Relaxed structures: PbWO4

Films of PbWO4 with (001) faces were cut to different thicknesses. Each has the bulk's composition, and bare surfaces. Indices refer to the conventional cell of the ordered crystal (I41/a). The in-plane lattice was held at the bulk's, and all atoms relaxed.

The (001) surface of PbWO4 (I41/a), 6.0 Å film, relaxed in PBEsol:
12
Lattice="5.4574 0 0 0 5.4574 0 0 0 17.9682" pbc="T T F"
O 0.845 0.269 6.659
O 4.612 2.46 6.659
Pb 2.729 4.093 7.57
W 0 1.364 7.725
O 4.152 0.372 8.599
O 1.305 2.357 8.599
O 4.152 3.1 9.369
O 1.305 5.086 9.369
W 0 4.093 10.243
Pb 2.729 1.364 10.398
O 0.845 2.998 11.309
O 4.612 5.188 11.309

The (001) surface of PbWO4 (I41/a), 9.0 Å film, relaxed in PBEsol:
18
Lattice="5.4574 0 0 0 5.4574 0 0 0 20.9525" pbc="T T F"
O 0.85 0.215 6.614
O 4.608 2.513 6.614
W 0 1.364 7.635
Pb 2.729 4.093 7.595
O 4.166 0.453 8.56
O 1.291 2.276 8.56
O 4.193 3.289 9.486
O 1.265 4.897 9.486
Pb 2.729 1.364 10.476
W 0 4.093 10.476
O 0.804 2.828 11.466
O 4.653 5.358 11.466
O 3.64 2.802 12.393
O 1.817 5.384 12.393
W 2.729 4.093 13.318
Pb 0 1.364 13.358
O 1.58 3.243 14.338
O 3.878 4.943 14.338

The (001) surface of PbWO4 (I41/a), 11.9 Å film, relaxed in PBEsol:
24
Lattice="5.4574 0 0 0 5.4574 0 0 0 23.9369" pbc="T T F"
O 0.876 0.262 6.64
O 4.582 2.467 6.64
Pb 2.729 4.093 7.585
W 0 1.364 7.682
O 4.198 0.392 8.608
O 1.259 2.336 8.608
O 4.128 3.224 9.422
O 1.329 4.962 9.422
W 0 4.093 10.317
Pb 2.729 1.364 10.479
O 0.736 2.875 11.373
O 4.721 5.311 11.373
O 3.465 2.875 12.564
O 1.992 5.311 12.564
Pb 0 1.364 13.458
W 2.729 4.093 13.62
O 1.399 3.224 14.515
O 4.058 4.962 14.515
O 1.469 0.392 15.329
O 3.988 2.336 15.329
W 2.729 1.364 16.255
Pb 0 4.093 16.352
O 3.604 0.262 17.296
O 1.853 2.466 17.296

The (001) surface of PbWO4 (I41/a), 14.9 Å film, relaxed in PBEsol:
30
Lattice="5.4574 0 0 0 5.4574 0 0 0 26.9213" pbc="T T F"
O 0.877 0.254 6.633
O 4.58 2.475 6.633
Pb 2.729 4.093 7.591
W 0 1.364 7.668
O 4.198 0.404 8.597
O 1.259 2.325 8.597
O 4.146 3.245 9.443
O 1.312 4.941 9.443
W 0 4.093 10.366
Pb 2.729 1.364 10.476
O 0.754 2.871 11.417
O 4.704 5.315 11.417
O 3.496 2.804 12.484
O 1.961 5.382 12.484
Pb 0 1.364 13.461
W 2.729 4.093 13.461
O 1.439 3.326 14.437
O 4.018 4.861 14.437
O 1.507 0.611 15.504
O 3.951 2.118 15.504
Pb 0 4.093 16.446
W 2.729 1.364 16.556
O 3.577 0.053 17.478
O 1.881 2.676 17.478
O 0.961 0.105 18.324
O 4.497 2.624 18.324
W 0 1.364 19.254
Pb 2.729 4.093 19.33
O 4.347 0.487 20.288
O 1.111 2.242 20.288
